Relaxed structures: AgPbAsS3

Films of AgPbAsS3 with (001) faces were cut to different thicknesses. Each has the bulk's composition, and bare surfaces. The in-plane lattice was held at the bulk's, and all atoms relaxed.

AgPbAsS3 (P21/c), relaxed in HSE06:
{"group": "P2_1/c", "cell": {"a": 6.083, "b": 12.725, "c": 7.476, "beta": 90.96}, "sites": [["Ag", "4e", 0.2014, 0.2346, 0.6108], ["As", "4e", 0.2622, 0.5971, 0.155], ["Pb", "4e", 0.2675, 0.5853, 0.6598], ["S", "4e", 0.102, 0.1287, 0.3413], ["S", "4e", 0.2753, 0.0463, 0.8358], ["S", "4e", 0.3723, 0.7168, 0.3607]]}

The (001) surface of AgPbAsS3 (P21/c), 3.6 Å film, relaxed in HSE06:
12
Lattice="6.0216 0 0 0 12.8052 0 0 0 14.9067" pbc="T T F"
Pb 4.419 7.323 6.43
S 1.666 6.897 6.749
As 4.62 11.579 6.718
S 0.868 11.7 6.781
S 1.497 3.328 6.906
Ag 3.998 3.049 7.408
Ag 1.814 9.452 7.499
S 4.314 9.73 8.001
S 4.943 5.297 8.126
S 4.145 0.494 8.158
As 1.192 5.176 8.189
Pb 1.392 0.92 8.476

The (001) surface of AgPbAsS3 (P21/c), 3.6 Å film, relaxed in PBEsol:
12
Lattice="5.9347 0 0 0 12.4644 0 0 0 14.9067" pbc="T T F"
Pb 4.409 7.168 6.395
S 1.447 6.778 6.64
S 1.029 11.341 6.809
As 4.667 11.314 6.758
S 1.377 3.224 6.862
Ag 1.949 9.115 7.44
Ag 3.779 2.883 7.467
S 4.35 9.456 8.044
As 1.061 5.081 8.148
S 4.698 5.109 8.098
S 4.28 0.546 8.267
Pb 1.318 0.936 8.512

The (001) surface of AgPbAsS3 (P21/c), 3.6 Å film, relaxed in r2SCAN:
12
Lattice="6.0462 0 0 0 12.6764 0 0 0 14.9067" pbc="T T F"
Pb 4.433 7.259 6.412
As 4.649 11.452 6.716
S 1.668 6.847 6.757
S 0.886 11.579 6.774
S 1.501 3.27 6.883
Ag 3.999 3.027 7.429
Ag 1.836 9.365 7.478
S 4.335 9.608 8.024
S 4.167 0.509 8.149
S 4.949 5.241 8.133
As 1.186 5.114 8.191
Pb 1.402 0.92 8.495

The (001) surface of AgPbAsS3 (P21/c), 7.3 Å film, relaxed in HSE06:
24
Lattice="6.0216 0 0 0 12.8052 0 0 0 18.5354" pbc="T T F"
S 1.466 3.373 6.429
Pb 4.272 7.313 6.524
S 1.557 6.877 6.565
As 4.587 11.293 6.601
S 0.77 11.18 6.88
Ag 3.86 3.029 7.129
S 4.126 0.421 7.797
As 1.234 5.04 7.88
Pb 1.256 0.879 8.096
S 4.941 5.117 8.052
S 4.047 9.684 8.136
Ag 1.437 9.017 8.184
S 1.694 3.121 10.399
Ag 4.304 3.789 10.352
Pb 4.485 11.926 10.439
S 0.801 7.688 10.483
As 4.507 7.765 10.655
S 1.615 12.384 10.738
Ag 1.881 9.776 11.406
S 4.971 1.625 11.655
As 1.154 1.512 11.934
Pb 1.469 5.492 12.011
S 4.184 5.928 11.97
S 4.275 9.432 12.107

The (001) surface of AgPbAsS3 (P21/c), 7.3 Å film, relaxed in PBEsol:
24
Lattice="5.9347 0 0 0 12.4644 0 0 0 18.5354" pbc="T T F"
S 1.492 3.284 6.454
S 1.554 6.77 6.586
Pb 4.31 7.187 6.592
As 4.564 11.001 6.666
S 0.84 10.769 6.846
Ag 3.782 2.968 7.362
S 4.194 0.501 7.88
As 1.281 4.937 7.94
Pb 1.247 0.854 8.06
S 4.866 5.03 8.158
Ag 1.506 8.778 8.275
S 4.031 9.432 8.291
S 1.628 3.032 10.244
Ag 4.153 3.687 10.26
S 0.792 7.435 10.378
Pb 4.412 11.611 10.475
As 4.378 7.528 10.596
S 1.465 11.963 10.655
Ag 1.877 9.496 11.173
S 4.819 1.695 11.689
As 1.095 1.464 11.869
Pb 1.349 5.277 11.944
S 4.105 5.694 11.95
S 4.167 9.18 12.081

The (001) surface of AgPbAsS3 (P21/c), 7.3 Å film, relaxed in r2SCAN:
24
Lattice="6.0462 0 0 0 12.6764 0 0 0 18.5354" pbc="T T F"
S 1.551 3.365 6.441
Pb 4.322 7.289 6.512
S 1.612 6.884 6.602
As 4.612 11.198 6.604
S 0.774 11.042 6.883
Ag 3.914 3.013 7.284
S 4.139 0.458 7.823
As 1.302 5.029 7.899
Pb 1.251 0.902 8.095
S 5.01 5.116 8.073
S 4.038 9.599 8.156
Ag 1.41 8.979 8.313
Ag 4.355 3.698 10.222
S 1.727 3.078 10.379
Pb 4.514 11.775 10.441
S 0.755 7.561 10.462
As 4.463 7.648 10.636
S 1.626 12.219 10.712
Ag 1.851 9.663 11.251
S 4.991 1.634 11.653
As 1.153 1.479 11.931
S 4.153 5.793 11.934
Pb 1.442 5.388 12.024
S 4.214 9.312 12.095

The (001) surface of AgPbAsS3 (P21/c), 10.9 Å film, relaxed in HSE06:
36
Lattice="6.0216 0 0 0 12.8052 0 0 0 22.164" pbc="T T F"
S 0.08 10.458 6.271
S 1.674 3.46 6.425
S 1.454 6.973 6.497
Pb 4.898 7.864 6.706
As 4.166 11.46 6.724
Ag 4.049 2.966 7.158
Pb 1.524 1.055 7.89
As 1.315 5.17 7.852
S 4.663 0.537 8.003
S 5.085 5.091 8.053
Ag 1.185 9.174 8.228
S 3.564 10.082 8.399
S 1.892 2.774 10.033
Ag 4.484 3.635 10.081
As 4.313 7.743 10.466
S 0.526 8.149 10.469
S 1.539 12.257 10.456
Pb 4.337 11.859 10.583
Pb 1.334 5.457 11.581
As 1.359 1.34 11.698
S 5.146 1.746 11.695
S 4.133 5.855 11.708
S 3.78 9.177 12.131
Ag 1.187 10.038 12.083
S 2.108 3.679 13.765
Ag 4.487 2.771 13.936
S 0.587 11.494 14.111
S 1.008 6.939 14.161
Pb 4.147 7.458 14.274
As 4.356 11.573 14.312
Ag 1.622 9.369 15.006
As 1.506 5.057 15.44
Pb 0.774 1.461 15.458
S 4.218 0.57 15.667
S 3.997 9.862 15.739
S 5.591 4.055 15.893

The (001) surface of AgPbAsS3 (P21/c), 10.9 Å film, relaxed in PBEsol:
36
Lattice="5.9347 0 0 0 12.4644 0 0 0 22.164" pbc="T T F"
S 0.237 10.281 6.418
S 1.779 3.345 6.524
S 1.639 6.845 6.617
Pb 4.854 7.671 6.839
As 4.207 11.246 6.858
Ag 4.042 2.882 7.408
Pb 1.593 0.865 7.899
As 1.457 5.048 7.975
S 4.728 0.606 8.221
S 5.097 5.011 8.174
Ag 1.219 8.896 8.278
S 3.561 9.775 8.479
S 1.952 2.678 10.017
Ag 4.438 3.557 10.151
As 4.153 7.513 10.428
S 0.484 7.955 10.451
S 1.62 11.856 10.457
Pb 4.443 11.465 10.755
Pb 1.147 5.233 11.409
As 1.437 1.281 11.736
S 5.105 1.723 11.713
S 3.969 5.624 11.707
Ag 1.152 9.789 12.013
S 3.638 8.911 12.147
S 2.028 3.543 13.685
Ag 4.371 2.664 13.886
S 0.862 6.838 13.943
S 0.492 11.243 13.99
As 4.133 11.28 14.189
Pb 3.997 7.097 14.265
Ag 1.548 9.114 14.756
Pb 0.736 1.439 15.325
As 1.383 5.014 15.306
S 3.951 0.613 15.547
S 3.811 9.577 15.64
S 5.353 4.049 15.746

The (001) surface of AgPbAsS3 (P21/c), 10.9 Å film, relaxed in r2SCAN:
36
Lattice="6.0462 0 0 0 12.6764 0 0 0 22.164" pbc="T T F"
S 0.201 10.442 6.337
S 1.774 3.426 6.467
S 1.596 6.944 6.55
Pb 5.009 7.809 6.737
As 4.281 11.407 6.757
Ag 4.111 2.93 7.289
Pb 1.576 0.972 7.885
As 1.416 5.14 7.896
S 4.776 0.582 8.099
S 5.186 5.077 8.083
Ag 1.216 9.101 8.278
S 3.622 9.978 8.392
S 1.969 2.704 10.046
Ag 4.579 3.583 10.087
As 4.281 7.617 10.445
S 0.489 8.054 10.459
S 1.597 12.065 10.462
Pb 4.41 11.661 10.661
Pb 1.285 5.323 11.503
As 1.413 1.279 11.719
S 5.206 1.716 11.705
S 4.097 5.727 11.702
S 3.725 9.042 12.118
Ag 1.115 9.921 12.077
S 2.073 3.64 13.772
Ag 4.478 2.763 13.886
S 0.919 6.92 14.065
S 0.509 11.415 14.081
Pb 4.119 7.31 14.279
As 4.279 11.479 14.268
Ag 1.584 9.268 14.875
Pb 0.686 1.47 15.427
As 1.413 5.069 15.407
S 4.099 0.606 15.614
S 3.921 9.764 15.697
S 5.494 4.104 15.827
